Relaxed structures: Ta3Nb

In Ta3Nb, every Ta atom was replaced by Ti, Mo or W. Each began in the structure of Ta3Nb, and the atoms and the lattice relaxed within its symmetry.

Ta3Nb (Cmcm), relaxed in r2SCAN+D3(BJ)-ATM+SOC:
{"group": "Cmcm", "cell": {"a": 6.607, "b": 9.308, "c": 4.656}, "sites": [["Nb", "4c", 0, 0.3718, 0.25], ["Ta", "4c", 0, 0.1207, 0.75], ["Ta", "8g", 0.2465, 0.3746, 0.75]]}

Ti3Nb (Cmcm), relaxed in r2SCAN:
{"group": "Cmcm", "cell": {"a": 7.286, "b": 8.604, "c": 4.443}, "sites": [["Nb", "4c", 0, 0.3339, 0.25], ["Ti", "4c", 0, 0.1105, 0.75], ["Ti", "8g", 0.2204, 0.3857, 0.75]]}

Ti3Nb (Cmcm), relaxed in PBEsol:
{"group": "Cmcm", "cell": {"a": 7.087, "b": 8.589, "c": 4.427}, "sites": [["Nb", "4c", 0, 0.3381, 0.25], ["Ti", "4c", 0, 0.1132, 0.75], ["Ti", "8g", 0.2222, 0.3849, 0.75]]}

Ti3Nb (Cmcm), relaxed in r2SCAN+D3(BJ)-ATM+SOC:
{"group": "Cmcm", "cell": {"a": 7.249, "b": 8.58, "c": 4.427}, "sites": [["Nb", "4c", 0, 0.3341, 0.25], ["Ti", "4c", 0, 0.1103, 0.75], ["Ti", "8g", 0.2205, 0.3854, 0.75]]}

Mo3Nb (Cmcm), relaxed in r2SCAN+D3(BJ)-ATM+SOC:
{"group": "Cmcm", "cell": {"a": 6.356, "b": 8.967, "c": 4.496}, "sites": [["Mo", "4c", 0, 0.1249, 0.75], ["Mo", "8g", 0.2476, 0.125, 0.25], ["Nb", "4c", 0, 0.3749, 0.25]]}

W3Nb (Cmcm), relaxed in r2SCAN+D3(BJ)-ATM+SOC:
{"group": "Cmcm", "cell": {"a": 6.385, "b": 9.022, "c": 4.51}, "sites": [["Nb", "4c", 0, 0.3745, 0.25], ["W", "4c", 0, 0.1244, 0.75], ["W", "8g", 0.2479, 0.1251, 0.25]]}

Mo3Nb (Cmcm), held on the lattice of Ta3Nb, relaxed in r2SCAN:
{"group": "Cmcm", "cell": {"a": 6.627, "b": 9.329, "c": 4.67}, "sites": [["Mo", "4c", 0, 0.1251, 0.75], ["Mo", "8g", 0.2465, 0.125, 0.25], ["Nb", "4c", 0, 0.3753, 0.25]]}

Mo3Nb (Cmcm), held on the lattice of Ta3Nb, relaxed in PBEsol:
{"group": "Cmcm", "cell": {"a": 6.575, "b": 9.272, "c": 4.634}, "sites": [["Mo", "4c", 0, 0.1249, 0.75], ["Mo", "8g", 0.2468, 0.125, 0.25], ["Nb", "4c", 0, 0.3749, 0.25]]}

Mo3Nb (Cmcm), held on the lattice of Ta3Nb, relaxed in r2SCAN+D3(BJ)-ATM+SOC:
{"group": "Cmcm", "cell": {"a": 6.606, "b": 9.309, "c": 4.657}, "sites": [["Mo", "4c", 0, 0.1252, 0.75], ["Mo", "8g", 0.2466, 0.125, 0.25], ["Nb", "4c", 0, 0.3753, 0.25]]}
